Relaxed structures: Hf2TaS2Se4

One point defect at a time was put into Hf2TaS2Se4: S vacancy (next to 3 Ta); Se-on-S antisite (next to 3 Ta); Se vacancy (site 4 of 4). The perfect cell has 36 atoms. Its lattice was held, and the atoms relaxed.

Hf2TaS2Se4 (P3m1), relaxed in r2SCAN+D3(BJ):
{"group": "P3m1", "cell": {"a": 3.624, "c": 18.317}, "sites": [["Hf", "1a", 0, 0, 0.0011], ["Hf", "1a", 0, 0, 0.6559], ["S", "1b", "1/3", "2/3", 0.5787], ["S", "1c", "2/3", "1/3", 0.4182], ["Se", "1b", "1/3", "2/3", 0.2559], ["Se", "1b", "1/3", "2/3", 0.9133], ["Se", "1c", "2/3", "1/3", 0.0892], ["Se", "1c", "2/3", "1/3", 0.745], ["Ta", "1a", 0, 0, 0.3427]]}

Hf2TaS2Se4 (P3m1), relaxed in rVV10:
{"group": "P3m1", "cell": {"a": 3.669, "c": 18.317}, "sites": [["Hf", "1a", 0, 0, 0.3446], ["Hf", "1a", 0, 0, 0.999], ["S", "1b", "1/3", "2/3", 0.4226], ["S", "1c", "2/3", "1/3", 0.5803], ["Se", "1b", "1/3", "2/3", 0.0884], ["Se", "1b", "1/3", "2/3", 0.7455], ["Se", "1c", "2/3", "1/3", 0.2537], ["Se", "1c", "2/3", "1/3", 0.9092], ["Ta", "1a", 0, 0, 0.6567]]}

A neutral S vacancy (next to 3 Ta) in Hf2TaS2Se4 (P3m1), 36-atom cell, relaxed in r2SCAN+D3(BJ):
{"group": "P3m1", "cell": {"a": 7.248, "c": 18.317}, "sites": [["Hf", "1c", "2/3", "1/3", 0.0014], ["Hf", "1c", "2/3", "1/3", 0.3437], ["Hf", "3d", 0.1667, 0.3333, 0.9995], ["Hf", "3d", 0.1667, 0.3334, 0.3433], ["S", "1b", "1/3", "2/3", 0.4206], ["S", "3d", 0.3328, 0.1664, 0.4208], ["S", "3d", 0.5011, 0.0021, 0.5776], ["Se", "1a", 0, 0, 0.2544], ["Se", "1a", 0, 0, 0.9113], ["Se", "1b", "1/3", "2/3", 0.0873], ["Se", "1b", "1/3", "2/3", 0.7654], ["Se", "3d", 0.3232, 0.1616, 0.7343], ["Se", "3d", 0.332, 0.166, 0.0879], ["Se", "3d", 0.5002, 0.0004, 0.2545], ["Se", "3d", 0.5012, 0.0024, 0.9122], ["Ta", "1c", "2/3", "1/3", 0.6601], ["Ta", "3d", 0.2036, 0.4072, 0.6618]]}

A neutral S vacancy (next to 3 Ta) in Hf2TaS2Se4 (P3m1), 36-atom cell, relaxed in rVV10:
{"group": "P3m1", "cell": {"a": 7.338, "c": 18.317}, "sites": [["Hf", "1a", 0, 0, 0.0018], ["Hf", "1a", 0, 0, 0.3444], ["Hf", "3d", 0, 0.5, 0.9995], ["Hf", "3d", 0.5, 0.0001, 0.344], ["S", "1c", "2/3", "1/3", 0.4218], ["S", "3d", 0.167, 0.334, 0.4222], ["S", "3d", 0.3316, 0.1658, 0.5759], ["Se", "1b", "1/3", "2/3", 0.2532], ["Se", "1b", "1/3", "2/3", 0.9095], ["Se", "1c", "2/3", "1/3", 0.0889], ["Se", "1c", "2/3", "1/3", 0.7666], ["Se", "3d", 0.1674, 0.3348, 0.0896], ["Se", "3d", 0.1723, 0.3447, 0.7351], ["Se", "3d", 0.3304, 0.1652, 0.9105], ["Se", "3d", 0.3329, 0.1665, 0.2533], ["Ta", "1a", 0, 0, 0.6594], ["Ta", "3d", 0.5363, 0.0726, 0.6611]]}

A neutral Se-on-S antisite (next to 3 Ta) in Hf2TaS2Se4 (P3m1), 36-atom cell, relaxed in r2SCAN+D3(BJ):
{"group": "P3m1", "cell": {"a": 7.248, "c": 18.317}, "sites": [["Hf", "1c", "2/3", "1/3", 0.3427], ["Hf", "1c", "2/3", "1/3", 0.9992], ["Hf", "3d", "1/6", "1/3", 0.999], ["Hf", "3d", 0.1667, 0.3335, 0.343], ["S", "1b", "1/3", "2/3", 0.4205], ["S", "3d", 0.3339, 0.1669, 0.4201], ["S", "3d", 0.5006, 0.0013, 0.5831], ["Se", "1a", 0, 0, 0.2541], ["Se", "1a", 0, 0, 0.5755], ["Se", "1a", 0, 0, 0.9111], ["Se", "1b", "1/3", "2/3", 0.0868], ["Se", "1b", "1/3", "2/3", 0.7479], ["Se", "3d", 0.0003, 0.5002, 0.2538], ["Se", "3d", 0.3318, 0.1659, 0.745], ["Se", "3d", 0.3333, 0.1666, 0.0869], ["Se", "3d", 0.5001, 0.0002, 0.911], ["Ta", "1c", "2/3", "1/3", 0.6602], ["Ta", "3d", 0.1715, 0.343, 0.6588]]}

A neutral Se-on-S antisite (next to 3 Ta) in Hf2TaS2Se4 (P3m1), 36-atom cell, relaxed in rVV10:
{"group": "P3m1", "cell": {"a": 7.338, "c": 18.317}, "sites": [["Hf", "1a", 0, 0, 0.3433], ["Hf", "1a", 0, 0, 0.9994], ["Hf", "3d", 0.5, 0, 0.9992], ["Hf", "3d", 0.5001, 0.0002, 0.3435], ["S", "1c", "2/3", "1/3", 0.4218], ["S", "3d", 0.1664, 0.3328, 0.4214], ["S", "3d", 0.3312, 0.1656, 0.5813], ["Se", "1b", "1/3", "2/3", 0.2528], ["Se", "1b", "1/3", "2/3", 0.5741], ["Se", "1b", "1/3", "2/3", 0.9095], ["Se", "1c", "2/3", "1/3", 0.0886], ["Se", "1c", "2/3", "1/3", 0.7501], ["Se", "3d", 0.1667, 0.3335, 0.0887], ["Se", "3d", 0.1678, 0.3356, 0.746], ["Se", "3d", 0.333, 0.1665, 0.9095], ["Se", "3d", 0.3336, 0.1668, 0.2526], ["Ta", "1a", 0, 0, 0.6605], ["Ta", "3d", 0.5067, 0.0135, 0.6579]]}

A neutral Se vacancy (site 4 of 4) in Hf2TaS2Se4 (P3m1), 36-atom cell, relaxed in r2SCAN+D3(BJ):
{"group": "P3m1", "cell": {"a": 7.248, "c": 18.317}, "sites": [["Hf", "1b", "1/3", "2/3", 0.3418], ["Hf", "1b", "1/3", "2/3", 0.9987], ["Hf", "3d", 0.3331, 0.1666, 0.3429], ["Hf", "3d", 0.3335, 0.1667, 0.9993], ["S", "1a", 0, 0, 0.4205], ["S", "1c", "2/3", "1/3", 0.5612], ["S", "3d", 0.0016, 0.5008, 0.4196], ["S", "3d", 0.1604, 0.3208, 0.5938], ["Se", "1a", 0, 0, 0.0869], ["Se", "1c", "2/3", "1/3", 0.2539], ["Se", "1c", "2/3", "1/3", 0.911], ["Se", "3d", 0.0004, 0.5002, 0.0868], ["Se", "3d", 0.0047, 0.5024, 0.7476], ["Se", "3d", 0.1662, 0.3324, 0.2535], ["Se", "3d", 0.1663, 0.3325, 0.9111], ["Ta", "1b", "1/3", "2/3", 0.6527], ["Ta", "3d", 0.4042, 0.2021, 0.6546]]}

A neutral Se vacancy (site 4 of 4) in Hf2TaS2Se4 (P3m1), 36-atom cell, relaxed in rVV10:
{"group": "P3m1", "cell": {"a": 7.338, "c": 18.317}, "sites": [["Hf", "1b", "1/3", "2/3", 0.3423], ["Hf", "1b", "1/3", "2/3", 0.9984], ["Hf", "3d", 0.333, 0.1665, 0.3435], ["Hf", "3d", 0.3335, 0.1668, 0.9992], ["S", "1a", 0, 0, 0.4219], ["S", "1c", "2/3", "1/3", 0.5597], ["S", "3d", 0.0017, 0.5009, 0.4209], ["S", "3d", 0.1594, 0.3189, 0.5932], ["Se", "1a", 0, 0, 0.0885], ["Se", "1c", "2/3", "1/3", 0.2528], ["Se", "1c", "2/3", "1/3", 0.9093], ["Se", "3d", 0.0006, 0.5003, 0.0883], ["Se", "3d", 0.0042, 0.5021, 0.749], ["Se", "3d", 0.1661, 0.3322, 0.9093], ["Se", "3d", 0.1662, 0.3324, 0.2523], ["Ta", "1b", "1/3", "2/3", 0.6523], ["Ta", "3d", 0.4021, 0.2011, 0.6541]]}
